Computed properties of Hf3TiCN3 (Pmmm)

This crystal was built from Hf3ZrCN3 (Pmmm; itself made from HfN by substitution) by replacing Zr by Ti.

How was it computed?
Our DFT code relaxed the cell in r2SCAN, with our DFT code's soft PAW datasets, plane waves to 500 eV, Gaussian smearing of 0.1 eV. A copy was also relaxed with the hybrid HSE06 (our DFT code) and PBEsol (our DFT code).

Computing times, on virtual CPUs of a shared AMD EPYC server
Method | k-points | One run
r2SCAN (our DFT code) | 12×9×6 | 97 s on 1 CPU
r2SCAN (VASP) | 12×9×6 | not given
PBEsol (our DFT code) | 12×9×6 | 61 s on 1 CPU
r2SCAN+SOC (our DFT code) | 12×9×6 | 1.8 min on 2 CPUs
MS0 (VASP) | 12×9×6 | not given
HSEsol (our DFT code) | 10×7×5 | 60 s on 4 CPUs
HSE06 (our DFT code) | 10×7×5 | 60 s on 6 CPUs
PBEsol+DMFT (w2dynamics) | 12×8×6 | not given
One run is the wall time to compute the 8-atom cell from scratch, at fixed geometry with those k-points, plus any analysis of its bands, orbitals and charges, which differs between methods. DMFT's k-points and times are for primitive cells, which can have fewer atoms, and one run covers its bands and all the iterations of its loop.

The formation energy's elemental references include diamond-cubic C. HSE06 tends to make a metal's bands too wide and its moments too large, so a GGA is often nearer to measurement. The density of states is a broadened average over interpolated bands, and can be 20% or more from the value at the Fermi level itself.

What does the calculation predict?
Formation energy (eV/atom): r2SCAN gives −1.717, HSE06 gives −1.605, PBEsol gives −1.663
Volume per atom (Å³): r2SCAN gives 11.38, HSE06 gives 11.31, PBEsol gives 11.17
Bulk modulus (GPa): HSE06 gives 275, PBEsol gives 272
Density of states at E_F (states/eV per atom): r2SCAN gives 0.36, HSE06 gives 0.29, PBEsol gives 0.36
Shear modulus (GPa): HSE06 gives 190, PBEsol gives 185
Debye temperature from elasticity (K): HSE06 gives 592, PBEsol gives 582

It has no band gap in r2SCAN, and the states at the Fermi level are mainly Ti d and Hf d. It has none in HSEsol or HSE06 either. Dynamical mean-field theory (PBEsol+DMFT in w2dynamics; U = 4.6 eV and J = 0.57 eV on Ti d; a static U of 6 eV on N p) describes the paramagnet at 600 K. Such results depend on U and J, and some true Mott insulators stay metals. The paramagnet is a Fermi liquid. It has a mass enhancement of 1.2 and no large unscreened d moment.

What is known of its stability?
At 0 K, PBEsol finds an imaginary vibration in a supercell of 192 atoms, which may only come from too few k-points, though HSE06 finds no imaginary vibration at the zone centre.

Where are the atoms?
The crystal is orthorhombic (Pmmm). Its primitive cell in fractional coordinates:
a, b, c = 3.185, 4.498, 6.353 Å; α, β, γ = 90°, 90°, 90°
C 0 0.5 0.5
N 0 0.5 0
N 0.5 0 0.2438
N 0.5 0 0.7562
Ti 0 0 0
Hf 0 0 0.5
Hf 0.5 0.5 0.7529
Hf 0.5 0.5 0.2471